MgCaRh2Ge2 (P4mm)

MgCaRh2Ge2 was modelled from BaCaRh2Ge2 (P4mm) by replacing Ba by Mg.

We optimised the atoms and lattice with plane-wave r2SCAN in our DFT code, keeping the symmetry. For comparison we relaxed it with PBEsol (our DFT code).

Computing times, on virtual CPUs of a shared Intel Xeon server
Method | k-points | One run
r2SCAN (our DFT code) | 9×9×5 | 93 s on 1 CPU
PBEsol (our DFT code) | 9×9×5 | 52 s on 1 CPU
MS1 (VASP) | 9×9×5 | not given
PBEsol+DMFT (w2dynamics) | 8×8×6 | not given
One run is the wall time to compute the 6-atom cell from scratch, at fixed geometry with those k-points, plus any analysis of its bands, orbitals and charges, which differs between methods. DMFT's k-points and times are for primitive cells, which can have fewer atoms, and one run covers its bands and all the iterations of its loop.

The plasma energy is the unscreened one, from the bands' slopes on the Fermi surface, which was sampled on a fine grid of its own, and not on the k-mesh. It is not the plasmon's energy, which is shifted by transitions between bands. Among metals that have been measured, Drude fits to optical data mostly come within 10% of such values for simple and noble metals. They are up to about 40% lower for transition metals and their compounds, and lower still for strongly correlated ones. The mean over directions is a root mean square. The resistivity is only the part that phonons cause in a perfect, ordered crystal, by the Boltzmann equation with harmonic phonons and no thermal expansion. In tests, half of 74 compounds measured 1.1 to 2 times r2SCAN's value, or 1.2 to 2.1 times PBEsol's, in part from their defects. A quarter measured more, carbides often several times as much, and a few about a third less than was computed. The mean over directions is the inverse of the mean conductivity, and is near a polycrystal's value.

The crystal is tetragonal (P4mm). Its primitive cell in POSCAR format:
MgCaRh2Ge2
1.0
4.1035 0 0
0 4.1035 0
0 0 6.6967
Ca Ge Rh Mg
1 2 2 1
Direct
0.5 0.5 0.3271
0 0 0.4631
0.5 0.5 0.8844
0.5 0 0.6729
0 0.5 0.6729
0 0 0.9699

Property | Method and value
Formation energy (eV/atom) | r2SCAN gives −0.689, PBEsol gives −0.669
Volume per atom (Å³) | r2SCAN gives 18.79, PBEsol gives 18.44
Resistivity from phonons at 300 K (mean over directions), in μΩ cm | r2SCAN gives 42.3, PBEsol gives 37.6
Drude plasma energy (mean over directions), in eV | r2SCAN gives 3.74, PBEsol gives 3.68

It has no band gap in r2SCAN. Dynamical mean-field theory (PBEsol+DMFT in w2dynamics; U = 4.5 eV and J = 0.67 eV on Rh d) describes the paramagnet at 600 K. Such results depend on U and J. The paramagnet is a Fermi liquid. It has a mass enhancement of 1.0 and no large unscreened d moment.

At 0 K, r2SCAN finds no imaginary vibration in a supercell of 108 atoms.